Relaxed structures: Al2SeS

Films of Al2SeS with (100) faces were cut to different thicknesses. Each has the bulk's composition, and bare surfaces. Indices refer to the conventional cell of the ordered crystal (Pmn21). The in-plane lattice was held at the bulk's, and all atoms relaxed.

The (100) surface of Al2SeS (Pmn21), 3.7 Å film, relaxed in PBE (VASP):
8
Lattice="9.3469 0 0 0 5.8003 0 0 0 14.8741" pbc="T T F"
Se 5.2 2.38 6.175
S 8.828 3.45 6.372
Al 5.797 0.373 7.262
Al 8.287 5.399 7.271
Al 1.06 2.499 7.604
Al 3.55 3.273 7.613
S 0.519 0.549 8.502
Se 4.147 5.28 8.699

The (100) surface of Al2SeS (Pmn21), 5.6 Å film, relaxed in PBE (VASP):
12
Lattice="9.3469 0 0 0 5.8003 0 0 0 16.7482" pbc="T T F"
Se 5.364 1.424 6.193
S 8.868 4.427 6.345
Al 3.587 2.799 6.689
Al 1.025 2.916 6.746
Al 5.875 0.479 8.374
S 0.617 1.369 8.374
Se 3.85 4.537 8.374
Al 8.298 5.284 8.374
Al 1.025 2.916 10.002
Al 3.587 2.799 10.059
S 8.868 4.427 10.403
Se 5.364 1.424 10.555

The (100) surface of Al2SeS (Pmn21), 7.5 Å film, relaxed in PBE (VASP):
16
Lattice="9.3469 0 0 0 5.8003 0 0 0 18.6223" pbc="T T F"
Se 5.447 1.73 6.156
S 8.936 4.135 6.318
Al 1.099 2.786 7.128
Al 3.668 2.893 7.064
Al 5.903 0.507 8.176
Al 8.286 5.218 8.18
Se 3.864 4.862 8.439
S 0.621 1.069 8.522
S 8.726 3.969 10.1
Se 5.483 1.962 10.183
Al 1.061 2.318 10.443
Al 3.444 3.407 10.446
Al 8.248 5.686 11.494
Al 5.679 5.793 11.559
S 0.411 1.235 12.304
Se 3.9 4.63 12.467

The (100) surface of Al2SeS (Pmn21), 9.4 Å film, relaxed in PBE (VASP):
20
Lattice="9.3469 0 0 0 5.8003 0 0 0 20.4963" pbc="T T F"
Se 5.453 1.689 6.187
S 8.855 4.16 6.408
Al 3.634 2.882 6.939
Al 1.061 2.777 7.031
Al 5.866 0.494 8.255
Se 3.814 4.856 8.32
Al 8.23 5.227 8.306
S 0.618 1.06 8.441
Se 5.502 1.938 10.248
Al 1.013 2.411 10.248
Al 3.475 3.357 10.248
S 8.665 4.009 10.248
S 0.618 1.06 12.056
Al 5.866 0.494 12.241
Se 3.814 4.856 12.177
Al 8.23 5.227 12.19
Al 1.061 2.777 13.465
Al 3.634 2.882 13.557
S 8.855 4.16 14.088
Se 5.453 1.689 14.309
